Crystal record: In2TaNbO8 (P2)

In2TaNbO8 was built from InNbO4 (P2/c) by replacing 50% of the Nb by Ta in an ordered pattern.

VASP relaxed the cell in PBEsol, with PBE PAW potentials (O, Nb_sv, In_d, Ta_pv), a 520 eV cutoff, Gaussian smearing of 0.02 eV. That geometry also served for the hybrid HSE06@PBE (GPAW). A copy was also relaxed with the machine-learned potential MACE-MPA-0 and MS2 (VASP).

Computing times, on virtual CPUs of a shared Intel Xeon server
Method | k-points | One run
PBEsol (VASP) | 5×5×5 | not given
MS2 (VASP) | 5×5×5 | not given
HSE06@PBE (GPAW) | 3×3×3 | 3.7 min on 4 CPUs
MACE-MPA-0 | n/a | under 1 s on 1 CPU
One run is the wall time to compute the 12-atom cell from scratch, at fixed geometry with those k-points, plus any analysis of its bands, orbitals and charges, which differs between methods.

The crystal is monoclinic, P2 (No. 3), with a = 4.845 Å, b = 5.803 Å, c = 5.159 Å, β = 91.2°. Its sites are O 2e (0.260, 0.379, 0.150), 2e (0.259, 0.619, 0.651), 2e (0.215, 0.897, 0.187), 2e (0.214, 0.102, 0.686); Ta 1b (0, 0.828, 1/2); Nb 1a (0, 0.176, 0); In 1d (1/2, 0.323, 1/2), 1c (1/2, 0.680, 0). Ta has 6 O at 1.90 to 2.12 Å; Nb has 6 O at 1.88 to 2.14 Å; In has 6 O at 2.12 to 2.24 Å.

Property | Method and value
Band gap (eV) | PBEsol gives 3.35, HSE06@PBE gives 5.27, MS2 gives 3.69
Formation energy (eV/atom) | PBEsol gives −2.398, MACE-MPA-0 gives −2.436, MS2 gives −2.462
Volume per atom (Å³) | PBEsol gives 12.08, MACE-MPA-0 gives 12.59, MS2 gives 12.11
Mean static permittivity | PBEsol gives 19.0
Bulk modulus (GPa) | PBEsol gives 178, MACE-MPA-0 gives 160
Harmonic-mean electron mass (m_e) | PBEsol gives 1.137
Harmonic-mean hole mass (m_e) | PBEsol gives 1.98
Mean electronic permittivity | PBEsol gives 5.12

In PBEsol the gap is indirect; the valence edge is mainly O p; the conduction edge is mainly Nb d and In s.

At 0 K, PBEsol finds no imaginary vibration at the zone centre.